Relaxed structures: NaLiTe

In NaLiTe, every Na atom was replaced by Ag, In or Hg. Each began in the structure of NaLiTe, and the atoms and the lattice relaxed within its symmetry.

InLiTe (Pnma), held on the lattice of NaLiTe, relaxed in PBEsol (VASP):
{"group": "Pnma", "cell": {"a": 7.634, "b": 4.56, "c": 8.257}, "sites": [["In", "4c", 0.0111, 0.25, 0.7954], ["Li", "4c", 0.1366, 0.25, 0.4154], ["Te", "4c", 0.2376, 0.75, 0.5882]]}
